Relaxed structures: SnS2

In SnS2, one Sn atom in 9 was replaced by Co or Ag. All runs used one cell of 27 atoms, in which the atoms and the lattice relaxed.

SnS2 (P-3m1), relaxed in optB88-vdW+U (VASP):
{"group": "P-3m1", "cell": {"a": 3.707, "c": 5.897}, "sites": [["S", "2d", "1/3", "2/3", 0.748], ["Sn", "1a", 0, 0, 0]]}

Co substituting for Sn in SnS2 (P-3m1), 1 in 9, relaxed in r2SCAN+rVV10 (our DFT code):
{"group": "R-3m", "cell": {"a": 10.933, "c": 17.092}, "sites": [["Co", "3a", 0, 0, 0], ["S", "18h", 0.1, 0.1999, 0.0771], ["S", "18h", 0.1102, 0.5551, 0.0855], ["S", "18h", 0.1103, 0.2206, 0.7528], ["Sn", "6c", 0, 0, 0.3332], ["Sn", "18f", 0, 0.3308, 0]]}

Co substituting for Sn in SnS2 (P-3m1), 1 in 9, relaxed in rVV10 (our DFT code):
{"group": "R-3m", "cell": {"a": 11.18, "c": 16.771}, "sites": [["Co", "3a", 0, 0, 0], ["S", "18h", 0.0989, 0.1977, 0.0797], ["S", "18h", 0.1091, 0.5545, 0.089], ["S", "18h", 0.1098, 0.2196, 0.7553], ["Sn", "6c", 0, 0, 0.3344], ["Sn", "18f", 0, 0.3304, 0]]}

Co substituting for Sn in SnS2 (P-3m1), 1 in 9, relaxed in optB88-vdW+U (VASP):
{"group": "R-3m", "cell": {"a": 11.067, "c": 16.923}, "sites": [["Co", "3a", 0, 0, 0], ["S", "18h", 0.1, 0.2001, 0.0794], ["S", "18h", 0.1094, 0.5547, 0.0879], ["S", "18h", 0.1102, 0.2203, 0.7544], ["Sn", "6c", 0, 0, 0.3342], ["Sn", "18f", 0, 0.3301, 0]]}

Ag substituting for Sn in SnS2 (P-3m1), 1 in 9, spin-polarized, relaxed in r2SCAN+rVV10 (our DFT code):
{"group": "R-3m", "cell": {"a": 10.959, "c": 17.696}, "sites": [["Ag", "3a", 0, 0, 0], ["S", "18h", 0.1096, 0.2192, 0.0809], ["S", "18h", 0.1105, 0.5552, 0.0832], ["S", "18h", 0.1106, 0.2212, 0.7494], ["Sn", "6c", 0, 0, 0.3335], ["Sn", "18f", 0, 0.3325, 0]]}

Ag substituting for Sn in SnS2 (P-3m1), 1 in 9, spin-polarized, relaxed in rVV10 (our DFT code):
{"group": "R-3m", "cell": {"a": 11.221, "c": 17.175}, "sites": [["Ag", "3a", 0, 0, 0], ["S", "18h", 0.1095, 0.5548, 0.0872], ["S", "18h", 0.1097, 0.2195, 0.0847], ["S", "18h", 0.1104, 0.2208, 0.753], ["Sn", "6c", 0, 0, 0.334], ["Sn", "18f", 0, 0.3322, 0]]}

Ag substituting for Sn in SnS2 (P-3m1), 1 in 9, spin-polarized, relaxed in optB88-vdW+U (VASP):
{"group": "R-3m", "cell": {"a": 11.108, "c": 17.399}, "sites": [["Ag", "3a", 0, 0, 0], ["S", "18h", 0.1095, 0.219, 0.0834], ["S", "18h", 0.1098, 0.5549, 0.086], ["S", "18h", 0.1104, 0.2209, 0.7518], ["Sn", "6c", 0, 0, 0.3339], ["Sn", "18f", 0, 0.3323, 0]]}
